Relaxed structures: W5Ge4Si6

One point defect at a time was put into W5Ge4Si6: Ge vacancy (site 1 of 4); Ge vacancy (site 2 of 4). The perfect cell has 30 atoms. Its lattice was held, and the atoms relaxed.

W5Ge4Si6 (P1), relaxed in PBEsol:
30
Lattice="0 -6.4912 0 6.2884 -1.6228 0.0299 -0.044 -3.2456 10.2697" pbc="T T T"
W 0.029 -6.491 0.002
Ge 4.192 -6.491 0.026
Si 2.062 -4.869 0.014
W 0.029 -3.246 0.002
Ge 4.192 -3.245 0.026
Si 2.062 -1.623 0.014
Si 1.66 -6.491 2.053
Si 5.855 -6.491 2.072
W 3.761 -4.868 2.067
Si 1.66 -3.245 2.053
Si 5.855 -3.246 2.072
W 3.761 -1.623 2.067
Si 5.467 -8.114 4.112
Ge 3.34 -6.491 4.083
W 1.198 -4.868 4.059
Si 5.467 -4.868 4.112
Ge 3.34 -3.246 4.083
W 1.198 -1.623 4.059
W 5.015 -9.737 6.207
Ge 2.928 -8.114 6.211
Ge 0.78 -6.491 6.168
W 5.015 -6.491 6.207
Ge 2.928 -4.868 6.211
Ge 0.78 -3.246 6.168
Si 4.596 -8.114 8.215
Si 4.596 -4.869 8.215
W 2.479 -9.737 8.262
Si 0.394 -8.114 8.275
W 2.479 -6.491 8.262
Si 0.394 -4.868 8.275

A neutral Ge vacancy (site 1 of 4) in W5Ge4Si6 (P1), 30-atom cell, relaxed in PBEsol:
29
Lattice="0 -6.4912 0 6.2884 -1.6228 0.0299 -0.044 -3.2456 10.2697" pbc="T T T"
W 0.032 -3.242 0.005
Si 2.06 -1.624 0.013
Si 1.666 -6.497 2.045
Si 1.674 -3.242 2.048
W 3.744 -8.114 2.098
Si 5.839 -6.485 2.082
W 3.76 -4.868 2.054
Si 5.837 -3.252 2.086
W 1.159 -4.87 4.014
Si 5.433 -8.12 4.12
W 1.191 -1.617 4.054
Ge 3.291 -6.4 4.197
Si 5.426 -4.859 4.166
Ge 3.295 -3.34 4.203
W 5.092 -9.703 6.19
Ge 2.945 -8.12 6.216
W 5.041 -6.516 6.194
Ge 0.886 -6.412 6.167
Ge 0.904 -3.335 6.154
Si 4.471 -4.867 8.051
Si 0.367 -8.135 8.247
Si 4.616 -8.11 8.211
Si 0.418 -4.851 8.241
W 2.475 -9.708 8.294
W 2.47 -6.518 8.292
Ge 4.157 -9.758 10.275
W -0.027 -9.739 10.265
Si 2.029 -8.114 10.269
Ge 4.156 -6.469 10.273

A neutral Ge vacancy (site 2 of 4) in W5Ge4Si6 (P1), 30-atom cell, relaxed in PBEsol:
29
Lattice="0 -6.4912 0 6.2884 -1.6228 0.0299 -0.044 -3.2456 10.2697" pbc="T T T"
W 0.037 -6.49 0.021
Ge 4.19 -6.49 0.027
Si 2.055 -4.885 0.038
W 0.019 -3.247 0.001
Ge 4.181 -3.246 0.037
Si 2.054 -1.606 0.037
W 3.757 -4.846 2.048
W 3.755 -1.646 2.046
Si 5.803 -6.504 2.119
Si 1.642 -3.248 2.052
Si 5.862 -3.23 2.097
Si 1.755 -6.492 2.192
Si 5.366 -8.036 4.134
Si 5.384 -4.937 4.122
W 1.17 -4.838 4.067
Ge 3.325 -3.243 4.081
W 1.132 -1.66 4.073
Ge 2.988 -8.011 6.063
Ge 0.828 -6.501 6.128
Ge 2.989 -4.968 6.069
W 5.028 -9.742 6.22
Ge 0.829 -3.238 6.173
W 5.069 -6.489 6.253
W 2.496 -9.738 8.238
Si 4.585 -8.119 8.211
Si 4.591 -4.863 8.215
Si 0.405 -8.109 8.267
W 2.479 -6.491 8.277
Si 0.399 -4.873 8.268
